Crystal record: MoAg (P4/nmm)

This crystal was built from ZrAg (P4/nmm) by replacing Zr by Mo.

VASP relaxed the cell in PBE, with PBE PAW potentials (Mo_sv, Ag), a 450 eV cutoff, Gaussian smearing of 0.1 eV. A copy was also relaxed with the machine-learned potential MACE-MPA-0.

Computing times, on virtual CPUs of a shared server
Method | k-points | One run
PBE (VASP) | 10×10×5 | not given
r2SCAN (GPAW) | 10×10×5 | 2.2 min on 2 CPUs
MACE-MPA-0 | n/a | under 1 s on 1 CPU
One run is the wall time to compute the 4-atom cell from scratch, at fixed geometry with those k-points, plus any analysis of its bands, orbitals and charges, which differs between methods.

A machine-learned potential finds that this structure, once disturbed, distorts and gains at least 19 meV per atom. PBE: This metal's phonons change too much with the k-mesh or smearing to give. The plasma energy is the unscreened one, from the bands' slopes on the Fermi surface, which was sampled on a fine grid of its own, and not on the k-mesh. It is not the plasmon's energy, which is shifted by transitions between bands. Among metals that have been measured, Drude fits to optical data mostly come within 10% of such values for simple and noble metals. They are up to about 40% lower for transition metals and their compounds, and lower still for strongly correlated ones. The mean over directions is a root mean square. The product ρλ of resistivity and mean free path follows from the Fermi surface alone, which was sampled on a fine grid of its own, and not on the k-mesh. It assumes one mean free path λ for all electrons, and gives neither ρ nor λ by itself. The smaller it is, the less resistivity a thin film's or wire's surfaces add. As a guide to real films it is rough: among metals that have been measured, fits to resistivity against thickness match it for some, and are larger for most, at times tenfold. The mean over directions is a harmonic one.

The crystal is tetragonal (P4/nmm). Its primitive cell in POSCAR format:
MoAg
1.0
3.2663 0 0
0 3.2663 0
0 0 6.4206
Mo Ag
2 2
Direct
0.5 0 0.0939
0 0.5 0.9061
0.5 0 0.6243
0 0.5 0.3757

Property | PBE | MACE-MPA-0
Formation energy (eV/atom) | 0.417 | 0.420
Volume per atom (Å³) | 17.12 | 17.25
Drude plasma energy (mean over directions), in eV | 5.27 | n/a
Resistivity times mean free path, ρλ (mean over directions), in 10⁻¹⁶ Ω m² | 9.40 | n/a

It has no band gap in PBE, and the states at the Fermi level are mainly Mo d. Local-orbital LDA in the program CP2K disagrees on the volume per atom, giving 15.84 Å³. The force field EAM has no result, as it relaxes the crystal to another structure.

At 0 K, PBE finds it unstable, with imaginary vibration at the zone centre (down to 120i cm⁻¹). In PBE it is unstable against its elements.